Relaxed structures: SnGe7

In SnGe7, one Sn atom in 4 was replaced by Ga or As. All runs used one cell of 32 atoms, in which the atoms and the lattice relaxed.

SnGe7 (Cm), relaxed in PBEsol (GPAW):
{"group": "Cm", "cell": {"a": 15.164, "b": 4.093, "c": 7.096, "beta": 117.8}, "sites": [["Ge", "2a", 0.031, 0, 0.3671], ["Ge", "2a", 0.2183, 0, 0.5553], ["Ge", "2a", 0.2266, 0.5, 0.0574], ["Ge", "2a", 0.2767, 0.5, 0.4436], ["Ge", "2a", 0.2851, 0, 0.952], ["Ge", "2a", 0.4605, 0.5, 0.6152], ["Ge", "2a", 0.4698, 0, 0.1473], ["Sn", "2a", 0.032, 0.5, 0.8621]]}

SnGe7 (Cm), relaxed in LDA (CP2K):
{"group": "Cm", "cell": {"a": 14.942, "b": 4.02, "c": 6.975, "beta": 117.73}, "sites": [["Ge", "2a", 0.0309, 0, 0.3673], ["Ge", "2a", 0.2181, 0, 0.5543], ["Ge", "2a", 0.2261, 0.5, 0.0571], ["Ge", "2a", 0.2776, 0.5, 0.4438], ["Ge", "2a", 0.2851, 0, 0.9518], ["Ge", "2a", 0.4611, 0.5, 0.6161], ["Ge", "2a", 0.4693, 0, 0.1469], ["Sn", "2a", 0.0319, 0.5, 0.8627]]}

Ga substituting for Sn in SnGe7 (Cm), 1 in 4, relaxed in PBEsol (GPAW):
32
Lattice="-4.0288 -6.978 0 -4.1124 7.0263 0.0095 -1.9988 -3.498 -13.4359" pbc="T T T"
Ge -6.077 -5.795 -13.016
Sn -8.105 -2.296 -12.984
Ge -4.061 -2.307 -12.99
Sn -6.093 1.189 -12.984
Ge -6.082 -5.793 -10.512
Ge -4.063 -2.306 -10.481
Ge -8.108 -2.302 -10.378
Ge -6.09 1.195 -10.378
Ge -6.034 -8.137 -9.661
Ge -4.028 -4.662 -9.661
Ge -8.091 -4.633 -9.562
Ge -6.084 -1.14 -9.573
Ge -4.061 -4.778 -7.202
Ge -1.921 -1.073 -7.202
Ge -6.148 -1.103 -7.1
Ge -4.053 2.34 -7.087
Ga -6.089 -5.789 -6.267
Ge -8.163 -2.289 -6.304
Sn -4.009 -2.338 -6.301
Ge -6.128 1.235 -6.304
Ge -6.131 1.223 -3.797
Ge -2.029 1.171 -3.822
Ge -4.125 4.698 -3.797
Ge -4.036 -2.322 -3.694
Ge -6.09 -1.136 -3.001
Ge -4.05 2.338 -3
Ge -4.061 -4.665 -2.907
Ge -2.019 -1.129 -2.907
Ge -6.019 -1.177 -0.54
Ge -3.995 2.307 -0.539
Ge -4.109 -4.611 -0.435
Ge -2.09 -1.114 -0.435

Ga substituting for Sn in SnGe7 (Cm), 1 in 4, relaxed in LDA (CP2K):
32
Lattice="-3.966 -6.8693 0 -4.0348 6.909 0.0088 -1.9686 -3.443 -13.2258" pbc="T T T"
Ge -5.977 -5.708 -12.813
Sn -7.969 -2.266 -12.784
Ge -3.993 -2.274 -12.791
Sn -5.988 1.165 -12.784
Ge -5.981 -5.706 -10.347
Ge -3.992 -2.275 -10.32
Ge -7.972 -2.272 -10.22
Ge -5.985 1.171 -10.22
Ge -5.94 -8.01 -9.504
Ge -3.964 -4.59 -9.504
Ge -7.958 -4.564 -9.414
Ge -5.982 -1.126 -9.427
Ge -3.997 -4.7 -7.083
Ge -1.894 -1.057 -7.083
Ge -6.045 -1.089 -6.995
Ge -3.977 2.296 -6.979
Ga -5.985 -5.704 -6.171
Ge -8.022 -2.261 -6.208
Sn -3.946 -2.301 -6.202
Ge -6.019 1.209 -6.208
Ge -1.994 1.151 -3.767
Ge -6.021 1.195 -3.739
Ge -4.046 4.617 -3.739
Ge -3.969 -2.288 -3.639
Ge -3.996 -4.593 -2.864
Ge -5.986 -1.123 -2.945
Ge -1.986 -1.112 -2.864
Ge -3.979 2.297 -2.947
Ge -5.918 -1.163 -0.525
Ge -3.927 2.267 -0.525
Ge -4.043 -4.54 -0.432
Ge -2.056 -1.098 -0.432

As substituting for Sn in SnGe7 (Cm), 1 in 4, relaxed in PBEsol (GPAW):
32
Lattice="-4.0735 -7.0556 0 -4.1117 7.0776 0.0008 -2.0353 -3.5287 -13.3345" pbc="T T T"
Ge -6.132 -5.867 -12.962
Sn -8.161 -2.326 -12.913
Ge -4.098 -2.338 -12.9
Sn -6.14 1.175 -12.913
Ge -6.135 -5.865 -10.45
Ge -4.098 -2.338 -10.385
Ge -8.17 -2.338 -10.296
Ge -6.134 1.189 -10.296
Ge -6.11 -8.208 -9.618
Ge -4.093 -4.716 -9.618
Ge -6.134 -1.162 -9.551
Ge -8.155 -4.699 -9.539
Ge -4.044 -4.778 -7.142
Ge -1.958 -1.165 -7.142
Ge -6.189 -1.13 -7.089
Ge -4.151 2.396 -7.052
As -6.126 -5.871 -6.27
Ge -8.168 -2.303 -6.232
Sn -4.081 -2.348 -6.217
Ge -6.163 1.169 -6.232
Ge -2.043 1.179 -3.751
Ge -6.162 1.192 -3.745
Ge -4.113 4.74 -3.745
Ge -4.081 -2.348 -3.622
Ge -4.097 2.366 -3.015
Ge -4.084 -4.709 -2.912
Ge -6.136 -1.161 -2.94
Ge -2.038 -1.164 -2.912
Ge -6.07 -1.199 -0.484
Ge -4.003 2.311 -0.537
Ge -4.16 -4.676 -0.428
Ge -2.104 -1.115 -0.428

As substituting for Sn in SnGe7 (Cm), 1 in 4, relaxed in LDA (CP2K):
32
Lattice="-4.0083 -6.9426 0 -4.0427 6.9624 0.0009 -2.0026 -3.4722 -13.1378" pbc="T T T"
Ge -6.033 -5.774 -12.766
Sn -8.028 -2.293 -12.725
Ge -4.033 -2.3 -12.718
Sn -6.036 1.156 -12.725
Ge -6.034 -5.773 -10.29
Ge -4.029 -2.302 -10.239
Ge -8.034 -2.303 -10.149
Ge -6.031 1.166 -10.149
Ge -6.009 -8.08 -9.475
Ge -4.023 -4.641 -9.475
Ge -8.024 -4.624 -9.397
Ge -6.033 -1.145 -9.409
Ge -3.973 -4.696 -7.039
Ge -1.928 -1.154 -7.039
Ge -6.091 -1.111 -6.987
Ge -4.086 2.359 -6.95
As -6.024 -5.779 -6.176
Ge -8.035 -2.266 -6.139
Sn -4.019 -2.308 -6.126
Ge -6.063 1.149 -6.139
Ge -6.06 1.171 -3.691
Ge -2.008 1.16 -3.687
Ge -4.044 4.663 -3.691
Ge -4.015 -2.31 -3.573
Ge -4.031 2.327 -2.966
Ge -4.018 -4.631 -2.866
Ge -6.035 -1.144 -2.891
Ge -2.007 -1.147 -2.866
Ge -5.971 -1.181 -0.475
Ge -3.942 2.276 -0.526
Ge -4.091 -4.6 -0.421
Ge -2.07 -1.099 -0.421
